Crystal record: HfTi2Mg (P4/mmm)

This crystal was derived from HfTi2In (P4/mmm) by replacing In by Mg.

Method
We optimised the atoms and lattice with plane-wave PBEsol in our DFT code, keeping the symmetry. For comparison we relaxed it with the hybrid HSE06 (VASP), the machine-learned potential PET-MAD-S 1.6 and r2SCAN (our DFT code).

Computing times, on virtual CPUs of a shared AMD EPYC server
Method | k-points | One run
PBEsol (our DFT code) | 9×9×9 | 19 s on 1 CPU
r2SCAN (our DFT code) | 9×9×9 | 31 s on 1 CPU
HSE06 (VASP) | 8×8×8 | not given
PET-MAD-S 1.6 | n/a | under 1 s on 1 CPU
PBEsol+DMFT (w2dynamics) | 12×12×12 | not given
One run is the wall time to compute the 4-atom cell from scratch, at fixed geometry with those k-points, plus any analysis of its bands, orbitals and charges, which differs between methods. HSE06 (VASP) takes its exact exchange from every second k-point along each axis. DMFT's k-points and times are for primitive cells, which can have fewer atoms, and one run covers its bands and all the iterations of its loop.

Structure
The crystal is tetragonal (P4/mmm). Its primitive cell in extended XYZ format, in Å:
4
Lattice="4.2167 0 0 0 4.2167 0 0 0 4.1725" pbc="T T T"
Ti 0 2.108 2.086
Ti 2.108 0 2.086
Mg 2.108 2.108 0
Hf 0 0 0

Properties
Property | Method and value
Formation energy (eV/atom) | PBEsol gives 0.154, HSE06 gives 0.217, PET-MAD-S 1.6 gives 0.216, r2SCAN gives 0.167
Volume per atom (Å³) | PBEsol gives 18.55, HSE06 gives 19.03, PET-MAD-S 1.6 gives 19.50, r2SCAN gives 19.17
Bulk modulus (GPa) | PBEsol gives 93, PET-MAD-S 1.6 gives 85
Shear modulus (GPa) | PBEsol gives 49, PET-MAD-S 1.6 gives 28
Debye temperature from elasticity (K) | PBEsol gives 338, PET-MAD-S 1.6 gives 263
Highest TO phonon at Γ (cm⁻¹) | PBEsol gives 300, PET-MAD-S 1.6 gives 281

It has no band gap in PBEsol. It has none in HSE06 either. TM in the program VASP has no result, as it failed a test of convergence. Dynamical mean-field theory (PBEsol+DMFT in w2dynamics; U = 3.7 eV and J = 0.57 eV on Ti d) describes the paramagnet at 600 K. Such results depend on U and J. The paramagnet is a Fermi liquid. It has a mass enhancement of 1.2 and no large unscreened d moment.

Stability
At 0 K, PBEsol finds no imaginary vibration at the zone centre, though PET-MAD-S 1.6 finds it unstable, with imaginary vibration in a supercell of 32 atoms (down to 51i cm⁻¹). In PBEsol it is unstable against its elements.